Relaxed structures: Lu2ScAlO6

A uniaxial stress strained Lu2ScAlO6 along [010]. Positive strain is tensile. Indices refer to the conventional cell of the ordered crystal (C2/m). The atoms and the rest of the lattice relaxed, so that the only stress is the imposed one.

Lu2ScAlO6 (C2/m), -3% uniaxial strain along [010], relaxed in r2SCAN:
{"group": "C2/m", "cell": {"a": 9.309, "b": 5.204, "c": 5.351, "beta": 122.85}, "sites": [["Al", "2c", 0, 0, 0.5], ["Lu", "4i", 0.2452, 0.5, 0.7166], ["O", "4i", 0.2393, 0, 0.8621], ["O", "8j", 0.0702, 0.2424, 0.335], ["Sc", "2b", 0, 0.5, 0]]}

Lu2ScAlO6 (C2/m), -3% uniaxial strain along [010], relaxed in PBEsol:
{"group": "C2/m", "cell": {"a": 9.289, "b": 5.191, "c": 5.343, "beta": 122.93}, "sites": [["Al", "2c", 0, 0, 0.5], ["Lu", "4i", 0.2454, 0.5, 0.7163], ["O", "4i", 0.2398, 0, 0.863], ["O", "8j", 0.0708, 0.2428, 0.3349], ["Sc", "2b", 0, 0.5, 0]]}

Lu2ScAlO6 (C2/m), -1.5% uniaxial strain along [010], relaxed in r2SCAN:
{"group": "C2/m", "cell": {"a": 9.289, "b": 5.285, "c": 5.33, "beta": 122.97}, "sites": [["Al", "2c", 0, 0, 0.5], ["Lu", "4i", 0.246, 0.5, 0.7159], ["O", "4i", 0.239, 0, 0.8629], ["O", "8j", 0.0702, 0.242, 0.3345], ["Sc", "2b", 0, 0.5, 0]]}

Lu2ScAlO6 (C2/m), -1.5% uniaxial strain along [010], relaxed in PBEsol:
{"group": "C2/m", "cell": {"a": 9.268, "b": 5.271, "c": 5.321, "beta": 123.04}, "sites": [["Al", "2c", 0, 0, 0.5], ["Lu", "4i", 0.2461, 0.5, 0.7155], ["O", "4i", 0.2395, 0, 0.8638], ["O", "8j", 0.0707, 0.2424, 0.3343], ["Sc", "2b", 0, 0.5, 0]]}

Lu2ScAlO6 (C2/m), +1.5% uniaxial strain along [010], relaxed in r2SCAN:
{"group": "C2/m", "cell": {"a": 9.254, "b": 5.446, "c": 5.288, "beta": 123.17}, "sites": [["Al", "2c", 0, 0, 0.5], ["Lu", "4i", 0.2475, 0.5, 0.7143], ["O", "4i", 0.2385, 0, 0.8645], ["O", "8j", 0.0701, 0.2412, 0.3335], ["Sc", "2b", 0, 0.5, 0]]}

Lu2ScAlO6 (C2/m), +1.5% uniaxial strain along [010], relaxed in PBEsol:
{"group": "C2/m", "cell": {"a": 9.232, "b": 5.432, "c": 5.278, "beta": 123.22}, "sites": [["Al", "2c", 0, 0, 0.5], ["Lu", "4i", 0.2476, 0.5, 0.7138], ["O", "4i", 0.2391, 0, 0.8654], ["O", "8j", 0.0706, 0.2418, 0.3334], ["Sc", "2b", 0, 0.5, 0]]}

Lu2ScAlO6 (C2/m), +3% uniaxial strain along [010], relaxed in r2SCAN:
{"group": "C2/m", "cell": {"a": 9.239, "b": 5.526, "c": 5.268, "beta": 123.25}, "sites": [["Al", "2c", 0, 0, 0.5], ["Lu", "4i", 0.2483, 0.5, 0.7135], ["O", "4i", 0.2383, 0, 0.8652], ["O", "8j", 0.0701, 0.2409, 0.333], ["Sc", "2b", 0, 0.5, 0]]}

Lu2ScAlO6 (C2/m), +3% uniaxial strain along [010], relaxed in PBEsol:
{"group": "C2/m", "cell": {"a": 9.215, "b": 5.512, "c": 5.257, "beta": 123.29}, "sites": [["Al", "2c", 0, 0, 0.5], ["Lu", "4i", 0.2483, 0.5, 0.7129], ["O", "4i", 0.2388, 0, 0.8661], ["O", "8j", 0.0706, 0.2415, 0.3329], ["Sc", "2b", 0, 0.5, 0]]}

Lu2ScAlO6 (C2/m), +3% uniaxial strain along [010], other dimensions held, relaxed in r2SCAN:
{"group": "C2/m", "cell": {"a": 9.272, "b": 5.526, "c": 5.31, "beta": 123.06}, "sites": [["Al", "2c", 0, 0, 0.5], ["Lu", "4i", 0.2476, 0.5, 0.7126], ["O", "4i", 0.2384, 0, 0.8664], ["O", "8j", 0.0707, 0.2412, 0.3338], ["Sc", "2b", 0, 0.5, 0]]}

Lu2ScAlO6 (C2/m), +3% uniaxial strain along [010], other dimensions held, relaxed in PBEsol:
{"group": "C2/m", "cell": {"a": 9.249, "b": 5.512, "c": 5.299, "beta": 123.13}, "sites": [["Al", "2c", 0, 0, 0.5], ["Lu", "4i", 0.2477, 0.5, 0.7121], ["O", "4i", 0.2389, 0, 0.8673], ["O", "8j", 0.0711, 0.2418, 0.3336], ["Sc", "2b", 0, 0.5, 0]]}
